Computed properties of VPd (Pnma)

The starting structure is a calculated one from the Alexandria database (agm004452452).

How was it computed?
We optimised the atoms and lattice with plane-wave r2SCAN in our DFT code, keeping the symmetry. We then ran the hybrid HSE06 (our DFT code) on the result. For comparison we relaxed it with PBEsol (our DFT code).

Computing times, on virtual CPUs of a shared AMD EPYC server
Method | k-points | One run
r2SCAN (our DFT code) | 4×7×6 | 2 min on 1 CPU
r2SCAN (VASP) | 4×7×6 | not given
PBEsol (our DFT code) | 4×7×6 | 73 s on 1 CPU
r2SCAN (our DFT code, second run) | 4×7×6 | 49 s on 2 CPUs
HSE06 (our DFT code) | 4×7×6 | 59 s on 12 CPUs
PBEsol+DMFT (w2dynamics) | 8×6×4 | not given
One run is the wall time to compute the 16-atom cell from scratch, at fixed geometry with those k-points, plus any analysis of its bands, orbitals and charges, which differs between methods. DMFT's k-points and times are for primitive cells, which can have fewer atoms, and one run covers its bands and all the iterations of its loop.

HSE06 tends to make a metal's bands too wide and its moments too large, so a GGA is often nearer to measurement. The density of states is a broadened average over interpolated bands, and can be 20% or more from the value at the Fermi level itself.

Where are the atoms?
The crystal is orthorhombic (Pnma). Its primitive cell in POSCAR format:
VPd
1.0
9.263 0 0
0 4.3675 0
0 0 5.5136
V Pd
8 8
Direct
0.0809 0.25 0.2531
0.9191 0.75 0.7469
0.4191 0.75 0.7531
0.5809 0.25 0.2469
0.3398 0.25 0.0154
0.6602 0.75 0.9846
0.1602 0.75 0.5154
0.8398 0.25 0.4846
0.0836 0.25 0.747
0.9164 0.75 0.253
0.4164 0.75 0.247
0.5836 0.25 0.753
0.3338 0.25 0.5046
0.6662 0.75 0.4954
0.1662 0.75 0.0046
0.8338 0.25 0.9954

What does the calculation predict?
Property | Method and value
Formation energy (eV/atom) | r2SCAN gives −0.140, PBEsol gives −0.176
Volume per atom (Å³) | r2SCAN gives 13.94, PBEsol gives 13.67
Bulk modulus (GPa) | PBEsol gives 217
Density of states within 0.4 eV of E_F (states/eV per atom) | r2SCAN gives 1.20, HSE06 gives 0.84, PBEsol gives 1.26
Shear modulus (GPa) | PBEsol gives 77
Debye temperature from elasticity (K) | PBEsol gives 397

It has no band gap in r2SCAN, and the states at the Fermi level are mainly V d. It has none in HSE06 either. Dynamical mean-field theory (PBEsol+DMFT in w2dynamics; U = 5.1 eV and J = 0.7 eV on Pd d; U = 4.9 eV and J = 0.64 eV on V d) describes the paramagnet at 600 K. Such results depend on U and J. The paramagnet is a metal whose quasiparticles are damped, so its mass enhancement is rough. It has a mass enhancement of 2.0 and unscreened d moments of up to 1.1 μB.

What is known of its stability?
At 0 K, PBEsol finds no imaginary vibration at the zone centre, though the machine-learned potential SevenNet-l3i5 finds almost no stiffness against one strain.